Relaxed structures: Ti2MoS6

In a sheet of Ti2MoS6, a fraction x of the Ti atoms was replaced by Nb. Every composition used one cell of 9 atoms with 2 of these sites, and the atoms and the in-plane lattice relaxed.

A sheet of Ti2MoS6, relaxed in SCAN (GPAW):
9
Lattice="5.7069 0 0 -2.8535 4.9423 0 0 0 16.0991" pbc="T T F"
S 1.861 0 6.541
S 4.774 1.613 6.541
S 1.921 3.329 6.541
Mo 5.706 0 8.05
Ti 2.852 1.647 8.05
Ti -0.001 3.295 8.05
S 1.861 0 9.559
S 4.774 1.613 9.559
S 1.921 3.329 9.559

A sheet of TiNbMoS6, relaxed in r2SCAN (VASP):
9
Lattice="5.7216 0 0 -2.8608 4.955 0 0 0 16.0697" pbc="T T F"
S 1.867 0.003 6.509
S 4.784 1.617 6.509
S 1.928 3.336 6.509
Mo 5.72 0 8.035
Ti 2.86 1.652 8.035
Nb -0.001 3.303 8.035
S 1.867 0.003 9.561
S 4.784 1.617 9.561
S 1.928 3.336 9.561

A sheet of TiNbMoS6, relaxed in PBEsol (Quantum ESPRESSO):
9
Lattice="5.6272 0 0 -2.8136 4.8733 0 0 0 16.0697" pbc="T T F"
S 1.839 0.013 6.501
S 4.695 1.587 6.501
S 1.903 3.273 6.501
Mo 5.626 0 8.035
Ti 2.812 1.624 8.035
Nb -0.001 3.249 8.035
S 1.839 0.013 9.569
S 4.695 1.587 9.569
S 1.903 3.273 9.569

A sheet of TiNbMoS6, relaxed in SCAN (GPAW):
9
Lattice="5.7103 0 0 -2.8551 4.9452 0 0 0 16.0697" pbc="T T F"
S 1.865 0.005 6.509
S 4.771 1.613 6.509
S 1.926 3.327 6.509
Mo 5.709 0 8.035
Ti 2.854 1.648 8.035
Nb -0.001 3.297 8.035
S 1.865 0.005 9.561
S 4.771 1.613 9.561
S 1.926 3.327 9.561

A sheet of Nb2MoS6, relaxed in SCAN (GPAW):
9
Lattice="5.7101 0 0 -2.8551 4.9451 0 0 0 16.1012" pbc="T T F"
S 1.865 0 6.509
S 4.776 1.616 6.509
S 1.921 3.329 6.509
Mo 5.709 0 8.051
Nb 2.854 1.648 8.051
Nb -0.001 3.297 8.051
S 1.865 0 9.592
S 4.776 1.616 9.592
S 1.921 3.329 9.592
